Relaxed structures: TiSiO4

In TiSiO4, every Ti atom was replaced by Sn or Hf. Each began in the structure of TiSiO4, and the atoms and the lattice relaxed within its symmetry.

TiSiO4 (I41/a), relaxed in mBEEF (VASP):
{"group": "I4_1/a", "origin": 2, "cell": {"a": 4.562, "c": 10.246}, "sites": [["O", "16f", 0.1767, 0.4846, 0.2994], ["Si", "4b", 0, 0.25, 0.625], ["Ti", "4a", 0, 0.25, 0.125]]}

TiSiO4 (I41/a), relaxed in r2SCAN+D3(BJ) (our DFT code):
{"group": "I4_1/a", "origin": 2, "cell": {"a": 4.552, "c": 10.16}, "sites": [["O", "16f", 0.1763, 0.4837, 0.2983], ["Si", "4b", 0, 0.25, 0.625], ["Ti", "4a", 0, 0.25, 0.125]]}

TiSiO4 (I41/a), relaxed in AM05 (SIESTA):
{"group": "I4_1/a", "origin": 2, "cell": {"a": 4.573, "c": 10.116}, "sites": [["O", "16f", 0.1776, 0.4822, 0.2966], ["Si", "4b", 0, 0.25, 0.625], ["Ti", "4a", 0, 0.25, 0.125]]}

SnSiO4 (I41/a), relaxed in mBEEF (VASP):
{"group": "I4_1/a", "origin": 2, "cell": {"a": 4.674, "c": 10.668}, "sites": [["O", "16f", 0.164, 0.4903, 0.2992], ["Si", "4b", 0, 0.25, 0.625], ["Sn", "4a", 0, 0.25, 0.125]]}

HfSiO4 (I41/a), relaxed in mBEEF (VASP):
{"group": "I4_1/a", "origin": 2, "cell": {"a": 4.694, "c": 10.456}, "sites": [["Hf", "4a", 0, 0.25, 0.125], ["O", "16f", 0.1602, 0.4893, 0.2983], ["Si", "4b", 0, 0.25, 0.625]]}

HfSiO4 (I41/a), relaxed in r2SCAN+D3(BJ) (our DFT code):
{"group": "I4_1/a", "origin": 2, "cell": {"a": 4.711, "c": 10.426}, "sites": [["Hf", "4a", 0, 0.25, 0.125], ["O", "16f", 0.1577, 0.4898, 0.2972], ["Si", "4b", 0, 0.25, 0.625]]}

HfSiO4 (I41/a), relaxed in AM05 (SIESTA):
{"group": "I4_1/a", "origin": 2, "cell": {"a": 4.715, "c": 10.39}, "sites": [["Hf", "4a", 0, 0.25, 0.125], ["O", "16f", 0.1615, 0.4885, 0.296], ["Si", "4b", 0, 0.25, 0.625]]}

HfSiO4 (I41/a), held on the lattice of TiSiO4, relaxed in r2SCAN (our DFT code):
{"group": "I4_1/a", "origin": 2, "cell": {"a": 4.56, "c": 10.224}, "sites": [["Hf", "4b", 0, 0.25, 0.625], ["O", "16f", 0.1593, 0.4906, 0.7946], ["Si", "4a", 0, 0.25, 0.125]]}

HfSiO4 (I41/a), held on the lattice of TiSiO4, relaxed in PBEsol (our DFT code):
{"group": "I4_1/a", "origin": 2, "cell": {"a": 4.565, "c": 10.116}, "sites": [["Hf", "4a", 0, 0.25, 0.125], ["O", "16f", 0.1615, 0.4906, 0.2934], ["Si", "4b", 0, 0.25, 0.625]]}

HfSiO4 (I41/a), held on the lattice of TiSiO4, relaxed in mBEEF (VASP):
{"group": "I4_1/a", "origin": 2, "cell": {"a": 4.562, "c": 10.245}, "sites": [["Hf", "4b", 0, 0.25, 0.625], ["O", "16f", 0.1607, 0.4897, 0.7956], ["Si", "4a", 0, 0.25, 0.125]]}

HfSiO4 (I41/a), held on the lattice of TiSiO4, relaxed in AM05 (SIESTA):
{"group": "I4_1/a", "origin": 2, "cell": {"a": 4.573, "c": 10.116}, "sites": [["Hf", "4a", 0, 0.25, 0.125], ["O", "16f", 0.1629, 0.4899, 0.2931], ["Si", "4b", 0, 0.25, 0.625]]}
